Relaxed structures: Mg2RuGa

Films of Mg2RuGa with (10-10) faces were cut to different thicknesses. Each has the bulk's composition, and bare surfaces. Indices refer to the conventional cell of the ordered crystal (P63/mmc). The in-plane lattice was held at the bulk's, and all atoms relaxed.

The (10-10) surface of Mg2RuGa (P63/mmc), 3.7 Å film, relaxed in r2SCAN:
8
Lattice="4.3264 0 0 0 8.6336 0 0 0 15.4889" pbc="T T F"
Mg 0 0.246 6.325
Mg 0 4.071 6.325
Ga 2.163 6.475 6.478
Ru 0 6.475 7.352
Ru 0 2.158 8.137
Ga 2.163 2.158 9.011
Mg 0 4.562 9.164
Mg 0 8.388 9.164

The (10-10) surface of Mg2RuGa (P63/mmc), 3.7 Å film, relaxed in PBEsol:
8
Lattice="4.3195 0 0 0 8.5682 0 0 0 15.4889" pbc="T T F"
Mg 0 0.261 6.321
Mg 0 4.023 6.321
Ga 2.16 6.426 6.468
Ru 0 6.426 7.341
Ru 0 2.142 8.148
Ga 2.16 2.142 9.021
Mg 0 4.546 9.168
Mg 0 8.307 9.168

The (10-10) surface of Mg2RuGa (P63/mmc), 7.5 Å film, relaxed in r2SCAN:
16
Lattice="4.3264 0 0 0 8.6336 0 0 0 19.2222" pbc="T T F"
Mg 0 4.732 6.613
Mg 0 8.218 6.613
Ru 0 2.158 6.799
Ga 2.163 6.475 7.588
Ga 2.163 2.158 7.961
Ru 0 6.475 8.621
Mg 0 0.773 9.157
Mg 0 3.544 9.157
Mg 2.163 5.09 10.065
Mg 2.163 7.861 10.065
Ru 2.163 2.158 10.601
Ga 0 6.475 11.261
Ga 0 2.158 11.634
Ru 2.163 6.475 12.423
Mg 2.163 0.415 12.609
Mg 2.163 3.902 12.609

The (10-10) surface of Mg2RuGa (P63/mmc), 7.5 Å film, relaxed in PBEsol:
16
Lattice="4.3195 0 0 0 8.5682 0 0 0 19.2222" pbc="T T F"
Mg 0 4.71 6.593
Mg 0 8.142 6.593
Ru 0 2.142 6.81
Ga 2.16 6.426 7.596
Ga 2.16 2.142 7.953
Ru 0 6.426 8.645
Mg 0 0.751 9.144
Mg 0 3.533 9.144
Mg 2.16 5.035 10.078
Mg 2.16 7.817 10.078
Ru 2.16 2.142 10.578
Ga 0 6.426 11.27
Ga 0 2.142 11.627
Ru 2.16 6.426 12.413
Mg 2.16 0.426 12.629
Mg 2.16 3.858 12.629

The (10-10) surface of Mg2RuGa (P63/mmc), 11.2 Å film, relaxed in r2SCAN:
24
Lattice="4.3264 0 0 0 8.6336 0 0 0 22.9554" pbc="T T F"
Mg 0 4.763 6.625
Mg 0 8.187 6.625
Ru 0 2.158 6.784
Ga 2.163 6.475 7.699
Ga 2.163 2.158 7.797
Ru 0 6.475 8.763
Mg 0 0.753 9.135
Mg 0 3.563 9.135
Mg 2.163 5.017 10.205
Mg 2.163 7.934 10.205
Ru 2.163 2.158 10.376
Ga 0 6.475 11.313
Ga 0 2.158 11.642
Ru 2.163 6.475 12.58
Mg 2.163 0.7 12.75
Mg 2.163 3.617 12.75
Mg 0 5.07 13.821
Mg 0 7.88 13.821
Ru 0 2.158 14.192
Ga 2.163 6.475 15.158
Ga 2.163 2.158 15.257
Ru 0 6.475 16.171
Mg 0 0.446 16.331
Mg 0 3.871 16.331

The (10-10) surface of Mg2RuGa (P63/mmc), 11.2 Å film, relaxed in PBEsol:
24
Lattice="4.3195 0 0 0 8.5682 0 0 0 22.9554" pbc="T T F"
Mg 0 4.737 6.609
Mg 0 8.115 6.609
Ru 0 2.142 6.793
Ga 2.16 6.426 7.702
Ga 2.16 2.142 7.795
Ru 0 6.426 8.785
Mg 0 0.736 9.127
Mg 0 3.548 9.127
Mg 2.16 4.972 10.21
Mg 2.16 7.88 10.21
Ru 2.16 2.142 10.369
Ga 0 6.426 11.323
Ga 0 2.142 11.633
Ru 2.16 6.426 12.587
Mg 2.16 0.688 12.745
Mg 2.16 3.596 12.745
Mg 0 5.02 13.829
Mg 0 7.832 13.829
Ru 0 2.142 14.17
Ga 2.16 6.426 15.16
Ga 2.16 2.142 15.253
Ru 0 6.426 16.163
Mg 0 0.453 16.347
Mg 0 3.831 16.347

The (10-10) surface of Mg2RuGa (P63/mmc), 14.9 Å film, relaxed in r2SCAN:
32
Lattice="4.3264 0 0 0 8.6336 0 0 0 26.6887" pbc="T T F"
Mg 0 4.781 6.602
Mg 0 8.169 6.602
Ru 0 2.158 6.694
Ga 2.163 6.475 7.715
Ga 2.163 2.158 7.791
Ru 0 6.475 8.763
Mg 0 0.759 9.082
Mg 0 3.558 9.082
Mg 2.163 5.02 10.218
Mg 2.163 7.931 10.218
Ru 2.163 2.158 10.355
Ga 0 6.475 11.354
Ga 0 2.158 11.542
Ru 2.163 6.475 12.661
Mg 2.163 0.698 12.76
Mg 2.163 3.619 12.76
Mg 0 5.014 13.929
Mg 0 7.936 13.929
Ru 0 2.158 14.027
Ga 2.163 6.475 15.147
Ga 2.163 2.158 15.334
Ru 0 6.475 16.334
Mg 0 0.703 16.471
Mg 0 3.614 16.471
Mg 2.163 5.076 17.607
Mg 2.163 7.875 17.607
Ru 2.163 2.158 17.926
Ga 0 6.475 18.898
Ga 0 2.158 18.973
Ru 2.163 6.475 19.995
Mg 2.163 0.464 20.087
Mg 2.163 3.853 20.087

The (10-10) surface of Mg2RuGa (P63/mmc), 14.9 Å film, relaxed in PBEsol:
32
Lattice="4.3195 0 0 0 8.5682 0 0 0 26.6887" pbc="T T F"
Mg 0 4.755 6.591
Mg 0 8.098 6.591
Ru 0 2.142 6.715
Ga 2.16 6.426 7.724
Ga 2.16 2.142 7.781
Ru 0 6.426 8.799
Mg 0 0.74 9.079
Mg 0 3.544 9.079
Mg 2.16 4.974 10.226
Mg 2.16 7.879 10.226
Ru 2.16 2.142 10.348
Ga 0 6.426 11.368
Ga 0 2.142 11.541
Ru 2.16 6.426 12.664
Mg 2.16 0.689 12.759
Mg 2.16 3.595 12.759
Mg 0 4.973 13.93
Mg 0 7.879 13.93
Ru 0 2.142 14.025
Ga 2.16 6.426 15.147
Ga 2.16 2.142 15.321
Ru 0 6.426 16.341
Mg 0 0.689 16.463
Mg 0 3.595 16.463
Mg 2.16 5.024 17.61
Mg 2.16 7.828 17.61
Ru 2.16 2.142 17.889
Ga 0 6.426 18.908
Ga 0 2.142 18.965
Ru 2.16 6.426 19.974
Mg 2.16 0.471 20.097
Mg 2.16 3.813 20.097
